Relaxed structures: PtS

The outermost plane of S on both faces of a (101) film of PtS was replaced by O, Se or Te. The film has 12 atoms in its cell. They relaxed, at the in-plane lattice that an earlier step gave it.

A (101) film of PtS, about 9 Å thick, relaxed in PBEsol (VASP):
12
Lattice="7.0014 0 0 0 3.4748 0 0 0 20.5372" pbc="T T F"
S 3.888 0 6.583
Pt 1.804 0 7.369
Pt 5.178 1.737 7.366
S 6.555 0 7.993
S 2.209 0 9.553
Pt 0.044 0 10.269
Pt 3.544 1.737 10.269
S 4.88 0 10.985
S 0.533 0 12.544
Pt 5.285 0 13.168
Pt 1.911 1.737 13.171
S 3.201 0 13.954

A (101) film of PtS, about 9 Å thick, with O for the outermost S, relaxed in PBEsol (VASP):
12
Lattice="7.0014 0 0 0 3.4748 0 0 0 20.3929" pbc="T T F"
O 3.935 0 7.031
Pt 1.96 0 7.372
Pt 5.168 1.737 7.485
S 6.608 0 7.871
S 2.2 0 9.54
Pt 0.044 0 10.196
Pt 3.544 1.737 10.196
S 4.889 0 10.853
S 0.481 0 12.522
Pt 1.92 1.737 12.907
Pt 5.129 0 13.02
O 3.154 0 13.361

A (101) film of PtS, about 9 Å thick, with Se for the outermost S, relaxed in PBEsol (VASP):
12
Lattice="7.0014 0 0 0 3.4748 0 0 0 20.3929" pbc="T T F"
Se 3.861 0 6.262
Pt 5.218 1.737 7.227
Pt 1.726 0 7.273
S 6.52 0 7.943
S 2.213 0 9.445
Pt 0.044 0 10.196
Pt 3.544 1.737 10.196
S 4.876 0 10.947
S 0.568 0 12.45
Pt 5.363 0 13.12
Pt 1.871 1.737 13.166
Se 3.228 0 14.131

A (101) film of PtS, about 9 Å thick, with Te for the outermost S, relaxed in PBEsol (VASP):
12
Lattice="7.0014 0 0 0 3.4748 0 0 0 20.3929" pbc="T T F"
Te 3.827 0 5.917
Pt 5.271 1.737 7.134
Pt 1.651 0 7.213
S 6.496 0 7.968
S 2.22 0 9.401
Pt 0.044 0 10.196
Pt 3.544 1.737 10.196
S 4.869 0 10.992
S 0.593 0 12.425
Pt 5.437 0 13.18
Pt 1.818 1.737 13.259
Te 3.262 0 14.476
